Relaxed structures: Mg2Ni3Si

In Mg2Ni3Si, every Mg atom was replaced by Li, Zn or Cd. Each began in the structure of Mg2Ni3Si, and the atoms and the lattice relaxed within its symmetry.

Mg2Ni3Si (R-3m), relaxed in LDA (VASP):
{"group": "R-3m", "cell": {"a": 4.893, "c": 10.853}, "sites": [["Mg", "6c", 0, 0, 0.3747], ["Ni", "9d", 0, 0.5, 0.5], ["Si", "3a", 0, 0, 0]]}

Mg2Ni3Si (R-3m), relaxed in mBEEF (VASP):
{"group": "R-3m", "cell": {"a": 4.938, "c": 10.897}, "sites": [["Mg", "6c", 0, 0, 0.3743], ["Ni", "9d", 0, 0.5, 0.5], ["Si", "3a", 0, 0, 0]]}

Mg2Ni3Si (R-3m), relaxed in HSE06 (our DFT code):
{"group": "R-3m", "cell": {"a": 4.993, "c": 10.844}, "sites": [["Mg", "6c", 0, 0, 0.3735], ["Ni", "9d", 0, 0.5, 0.5], ["Si", "3a", 0, 0, 0]]}

Li2Ni3Si (R-3m), relaxed in PBEsol (our DFT code):
{"group": "R-3m", "cell": {"a": 4.784, "c": 10.899}, "sites": [["Li", "6c", 0, 0, 0.3788], ["Ni", "9d", 0, 0.5, 0.5], ["Si", "3a", 0, 0, 0]]}

Li2Ni3Si (R-3m), relaxed in LDA (VASP):
{"group": "R-3m", "cell": {"a": 4.729, "c": 10.813}, "sites": [["Li", "6c", 0, 0, 0.3791], ["Ni", "9d", 0, 0.5, 0.5], ["Si", "3a", 0, 0, 0]]}

Li2Ni3Si (R-3m), relaxed in r2SCAN+rVV10 (our DFT code):
{"group": "R-3m", "cell": {"a": 4.779, "c": 10.924}, "sites": [["Li", "6c", 0, 0, 0.3785], ["Ni", "9d", 0, 0.5, 0.5], ["Si", "3a", 0, 0, 0]]}

Li2Ni3Si (R-3m), relaxed in mBEEF (VASP):
{"group": "R-3m", "cell": {"a": 4.785, "c": 10.83}, "sites": [["Li", "6c", 0, 0, 0.3792], ["Ni", "9d", 0, 0.5, 0.5], ["Si", "3a", 0, 0, 0]]}

Li2Ni3Si (R-3m), relaxed in HSE06 (our DFT code):
{"group": "R-3m", "cell": {"a": 4.845, "c": 10.769}, "sites": [["Li", "6c", 0, 0, 0.3787], ["Ni", "9d", 0, 0.5, 0.5], ["Si", "3a", 0, 0, 0]]}

Zn2Ni3Si (R-3m), relaxed in PBEsol (our DFT code):
{"group": "R-3m", "cell": {"a": 4.842, "c": 10.524}, "sites": [["Ni", "9d", 0, 0.5, 0.5], ["Si", "3a", 0, 0, 0], ["Zn", "6c", 0, 0, 0.3782]]}

Zn2Ni3Si (R-3m), relaxed in LDA (VASP):
{"group": "R-3m", "cell": {"a": 4.8, "c": 10.429}, "sites": [["Ni", "9d", 0, 0.5, 0.5], ["Si", "3a", 0, 0, 0], ["Zn", "6c", 0, 0, 0.3784]]}

Zn2Ni3Si (R-3m), relaxed in r2SCAN+rVV10 (our DFT code):
{"group": "R-3m", "cell": {"a": 4.835, "c": 10.522}, "sites": [["Ni", "9d", 0, 0.5, 0.5], ["Si", "3a", 0, 0, 0], ["Zn", "6c", 0, 0, 0.3781]]}

Zn2Ni3Si (R-3m), relaxed in mBEEF (VASP):
{"group": "R-3m", "cell": {"a": 4.839, "c": 10.52}, "sites": [["Ni", "9d", 0, 0.5, 0.5], ["Si", "3a", 0, 0, 0], ["Zn", "6c", 0, 0, 0.3787]]}

Zn2Ni3Si (R-3m), relaxed in HSE06 (our DFT code):
{"group": "R-3m", "cell": {"a": 4.909, "c": 10.455}, "sites": [["Ni", "9d", 0, 0.5, 0.5], ["Si", "3a", 0, 0, 0], ["Zn", "6c", 0, 0, 0.3768]]}

Cd2Ni3Si (R-3m), relaxed in PBEsol (our DFT code):
{"group": "R-3m", "cell": {"a": 5.038, "c": 10.925}, "sites": [["Cd", "6c", 0, 0, 0.3754], ["Ni", "9d", 0, 0.5, 0.5], ["Si", "3a", 0, 0, 0]]}

Cd2Ni3Si (R-3m), relaxed in LDA (VASP):
{"group": "R-3m", "cell": {"a": 4.999, "c": 10.834}, "sites": [["Cd", "6c", 0, 0, 0.3754], ["Ni", "9d", 0, 0.5, 0.5], ["Si", "3a", 0, 0, 0]]}

Cd2Ni3Si (R-3m), relaxed in r2SCAN+rVV10 (our DFT code):
{"group": "R-3m", "cell": {"a": 5.043, "c": 10.932}, "sites": [["Cd", "6c", 0, 0, 0.3753], ["Ni", "9d", 0, 0.5, 0.5], ["Si", "3a", 0, 0, 0]]}

Cd2Ni3Si (R-3m), relaxed in mBEEF (VASP):
{"group": "R-3m", "cell": {"a": 5.064, "c": 10.945}, "sites": [["Cd", "6c", 0, 0, 0.375], ["Ni", "9d", 0, 0.5, 0.5], ["Si", "3a", 0, 0, 0]]}

Cd2Ni3Si (R-3m), relaxed in HSE06 (our DFT code):
{"group": "R-3m", "cell": {"a": 5.104, "c": 10.877}, "sites": [["Cd", "6c", 0, 0, 0.3744], ["Ni", "9d", 0, 0.5, 0.5], ["Si", "3a", 0, 0, 0]]}

Cd2Ni3Si (R-3m), held on the lattice of Mg2Ni3Si, relaxed in r2SCAN (our DFT code):
{"group": "R-3m", "cell": {"a": 4.947, "c": 10.978}, "sites": [["Cd", "6c", 0, 0, 0.3758], ["Ni", "9d", 0, 0.5, 0.5], ["Si", "3a", 0, 0, 0]]}

Cd2Ni3Si (R-3m), held on the lattice of Mg2Ni3Si, relaxed in PBEsol (our DFT code):
{"group": "R-3m", "cell": {"a": 4.94, "c": 10.96}, "sites": [["Cd", "6c", 0, 0, 0.3759], ["Ni", "9d", 0, 0.5, 0.5], ["Si", "3a", 0, 0, 0]]}

Cd2Ni3Si (R-3m), held on the lattice of Mg2Ni3Si, relaxed in LDA (VASP):
{"group": "R-3m", "cell": {"a": 4.893, "c": 10.853}, "sites": [["Cd", "6c", 0, 0, 0.3759], ["Ni", "9d", 0, 0.5, 0.5], ["Si", "3a", 0, 0, 0]]}

Cd2Ni3Si (R-3m), held on the lattice of Mg2Ni3Si, relaxed in r2SCAN+rVV10 (our DFT code):
{"group": "R-3m", "cell": {"a": 4.933, "c": 10.96}, "sites": [["Cd", "6c", 0, 0, 0.3759], ["Ni", "9d", 0, 0.5, 0.5], ["Si", "3a", 0, 0, 0]]}

Cd2Ni3Si (R-3m), held on the lattice of Mg2Ni3Si, relaxed in mBEEF (VASP):
{"group": "R-3m", "cell": {"a": 4.938, "c": 10.897}, "sites": [["Cd", "6c", 0, 0, 0.3755], ["Ni", "9d", 0, 0.5, 0.5], ["Si", "3a", 0, 0, 0]]}

Cd2Ni3Si (R-3m), held on the lattice of Mg2Ni3Si, relaxed in HSE06 (our DFT code):
{"group": "R-3m", "cell": {"a": 4.993, "c": 10.843}, "sites": [["Cd", "6c", 0, 0, 0.375], ["Ni", "9d", 0, 0.5, 0.5], ["Si", "3a", 0, 0, 0]]}
